Crystal record: BeSm3CrS7 (P63)

The starting structure is Materials Project mp-1191796.

VASP relaxed the atoms and the lattice in PBE, with PBE PAW potentials (Be, S, Cr_pv, Sm_3), a 520 eV cutoff, Gaussian smearing of 0.05 eV and 3×3×4 k-points along the computed cell's own vectors. The spins are collinear and spin–orbit coupling is left out, so no moment has an orbital part. An atom's moment is the part within a sphere round it, so the atoms' moments needn't add up to the cell's. In a test, such moments on V to Ni lay typically 0.2 to 0.4 μB from measured ordered moments. In a test, a search of spin orders like the one below ended with antiparallel spins for three in four known antiferromagnets, and with parallel ones for seven in eight ferromagnets.

Computing times, on virtual CPUs of a shared Intel Xeon server
Method | k-points | Work | Runs | Total CPU time
PBE (VASP) | 3×3×4 | 1 cell of 24 atoms, relaxed | 5 | 2.4 h
A total includes any relaxation, mostly from another method's geometry, and further runs for band edges, spin states, other properties or references, whose cells and meshes can differ.

The 4f electrons of Sm are frozen in the core, as in Sm³⁺, so no computed moment includes theirs. By Hund's rules the free ion has 0.71 μB, from spin and orbit together, and a crystal's field can lower that. The PBE formation energy is against the pure elements, each relaxed by the same method. It includes the fitted corrections of Wang et al. (2021) that the Materials Project uses: −0.503 eV for each S. In a test on known compounds, such values lay typically 0.05 eV per atom from measured enthalpies, and over 0.18 in one case of ten. It doesn't show whether the crystal is stable against other compounds.

The crystal is hexagonal (P63). Its 24-atom cell in extended XYZ format, in Å:
24
Lattice="9.7602 0 0 -4.8801 8.4525 0 0 0 6.0538" pbc="T T T"
Be 4.88 2.818 2.176
Be 0 5.635 5.202
S 1.727 0.763 1.158
S 8.235 1.114 1.158
S 4.678 6.575 1.158
S 3.153 7.689 4.184
S -3.355 7.338 4.184
S 0.203 1.878 4.184
S 3.055 3.55 2.954
S 5.158 0.871 2.954
S 6.427 4.032 2.954
S 1.825 4.903 5.981
S -0.278 7.582 5.981
S -1.547 4.421 5.981
S 4.88 2.818 0.066
S 0 5.635 3.093
Cr 0 0 5.731
Cr 0 0 2.704
Sm 3.083 1.303 4.669
Sm 7.09 2.018 4.669
Sm 4.468 5.131 4.669
Sm 1.797 7.149 1.642
Sm -2.21 6.435 1.642
Sm 0.413 3.321 1.642

Spin moments in μB, without the 4f electrons of Sm, in the same order of atoms:
PBE: 0.00 0.00 −0.01 −0.01 −0.01 0.01 0.01 0.01 0.00 0.00 0.00 0.00 0.00 0.00 0.00 0.00 2.65 −2.65 0.00 0.00 0.00 0.00 0.00 0.00

Net spin moment of the 24-atom cell, without the 4f electrons of Sm: PBE gives 0.00 μB
Formation energy: PBE gives −1.888 eV/atom
Volume: PBE gives 20.81 Å³ per atom

In PBE the state given has antiparallel spins that cancel, and a gap at the computed k-points. Its spins started with sizes of 4 μB on Cr. The crystal was first relaxed from a start with parallel spins, and one other pattern of signs was then tried at that geometry. That lay 96 meV per atom of Cr below the first state, so it was relaxed in its turn and is the one given. The first had parallel spins, with a net moment of 6.00 μB for this cell. An order that wasn't tried may lie lower. The relaxation kept the symmetry of the atoms and their starting spins. Any distortions of under 0.02 Å were then averaged out.